Computed properties of Pb2HgF6 (Immm)

The starting structure is a calculated one from the Alexandria database (agm005587193).

Method
We optimised the atoms and lattice with plane-wave HSE06 in our DFT code, keeping the symmetry. We then ran the hybrid HISS+SOC (our DFT code) on the result. For comparison we relaxed it with r2SCAN (our DFT code) and the machine-learned potential PET-MAD-S 1.6.

Computing times, on virtual CPUs of a shared AMD EPYC server
Method | k-points | One run
HSE06 (our DFT code) | 7×7×7 | 54 s on 6 CPUs
HSE06 (VASP) | 4×4×4 | not given
r2SCAN (our DFT code) | 7×7×7 | 67 s on 1 CPU
r2SCAN+rVV10 (our DFT code) | 7×7×7 | 60 s on 2 CPUs
HISS+SOC (our DFT code) | 4×4×4 | 2.5 min on 4 CPUs
PET-MAD-S 1.6 | n/a | under 1 s on 1 CPU
One run is the wall time to compute the 9-atom cell from scratch, at fixed geometry with those k-points, plus any analysis of its bands, orbitals and charges, which differs between methods. Semilocal runs correct the energies, forces and stresses of HSE06 (VASP) and HISS+SOC (our DFT code) for a coarse k-mesh, and a single run's time leaves them out.

HISS is a doubly range-separated hybrid on PBE, with exact exchange only at middle range.

Properties
Property | Method and value
Band gap (eV) | HSE06 gives 4.22, r2SCAN gives 3.18, HISS+SOC gives 4.77
Formation energy (eV/atom) | HSE06 gives −2.097, r2SCAN gives −2.249, PET-MAD-S 1.6 gives −2.273
Volume per atom (Å³) | HSE06 gives 16.45, r2SCAN gives 16.20, PET-MAD-S 1.6 gives 16.20
Bulk modulus (GPa) | PET-MAD-S 1.6 gives 81
Harmonic-mean electron mass (m_e) | r2SCAN gives 1.114, HISS+SOC gives 0.987
Shear modulus (GPa) | PET-MAD-S 1.6 gives 21
Debye temperature from elasticity (K) | PET-MAD-S 1.6 gives 209

In HSE06 the gap is indirect.

Stability
At 0 K, PBEsol in our DFT code finds no imaginary vibration at the zone centre.

Structure
The crystal is orthorhombic (Immm). Its primitive cell in POSCAR format:
Pb2HgF6
1.0
-4.1664 0 0
0 5.7977 0
2.0832 -2.8988 -6.1293
F Hg Pb
6 1 2
Direct
0.5 0.757 0
0.5 0.243 0
0.8438 0.0875 0.6875
0.1562 0.9125 0.3125
0.8438 0.6 0.6875
0.1562 0.4 0.3125
0 0 0
0.662 0.662 0.324
0.338 0.338 0.676

Hg has 8 F at 2.38 to 2.51 Å; Pb has 8 F at 2.48 to 2.64 Å.